Tetragonal MnPd4Cu3 from first principles

The starting structure is a calculated one from the Alexandria database (agm005939302).

Structure relaxed by PBEsol in the program VASP. Also run on that structure: mBEEF (VASP). Relaxed separately: the machine-learned potential PET-OMat-S.

Computing times, on virtual CPUs of a shared Intel Xeon server
Method | k-points | One run
PBEsol (VASP) | 9×9×6 | not given
mBEEF (VASP) | 9×9×6 | not given
r2SCAN (GPAW) | 9×9×6 | 9.1 min on 8 CPUs
PET-OMat-S | n/a | under 1 s on 1 CPU
PBEsol+DMFT (w2dynamics) | 10×10×8 | not given
One run is the wall time to compute the 8-atom cell from scratch, at fixed geometry with those k-points, plus any analysis of its bands, orbitals and charges, which differs between methods. DMFT's k-points and times are for primitive cells, which can have fewer atoms, and one run covers its bands and all the iterations of its loop.

The formation energy's elemental references include antiferromagnetic fcc Mn. The anisotropy is the energy with the spins across an axis, as a mean over such directions, less that with them along it. Here that axis is the crystal's main axis of symmetry. It is the spin-orbit part alone, with no dipolar or shape energy, for a perfectly ordered crystal at 0 K, from the magnetic force theorem on a finer k-mesh than the one listed (in the first method, 15×15×11). In tests on 17 metals, PBEsol gave the measured sign for 16, but came within a factor of two for only 10. mBEEF is a meta-GGA that was fitted to molecules, solids and adsorption together. Bulk MnPd4Cu3 was computed with parallel spins. At its relaxed geometry under PBEsol, one antiparallel start ends within 15 meV per magnetic atom, so the true order is left open.

The crystal is tetragonal (P4/mmm). Its primitive cell in fractional coordinates:
a, b, c = 4.224, 4.224, 5.957 Å; α, β, γ = 90°, 90°, 90°
Mn 0 0 0
Cu 0 0 0.5
Cu 0.5 0.5 0
Cu 0.5 0.5 0.5
Pd 0 0.5 0.2529
Pd 0 0.5 0.7471
Pd 0.5 0 0.2529
Pd 0.5 0 0.7471

Property | Method and value
Formation energy (eV/atom) | PBEsol gives −0.152, PET-OMat-S gives −0.194
Spin moment per atom (μB) | PBEsol gives 0.57, mBEEF gives 0.59
Volume per atom (Å³) | PBEsol gives 13.29, PET-OMat-S gives 13.93
Magnetocrystalline anisotropy (positive for an easy axis), in meV/atom | PBEsol gives −0.026

It has no band gap in PBEsol, and the states at the Fermi level are mainly Pd d and Cu d. Dynamical mean-field theory (PBEsol+DMFT in w2dynamics; U = 6 eV and J = 0.76 eV on Mn d; U = 5.1 eV and J = 0.7 eV on Pd d) describes the paramagnet at 600 K. Such results depend on U and J. The paramagnet is a metal whose carriers scatter strongly off the large moments of Mn, so no mass enhancement is given. It has unscreened d moments of up to 4.1 μB.

At 0 K, PET-OMat-S finds no imaginary vibration in a supercell of 64 atoms.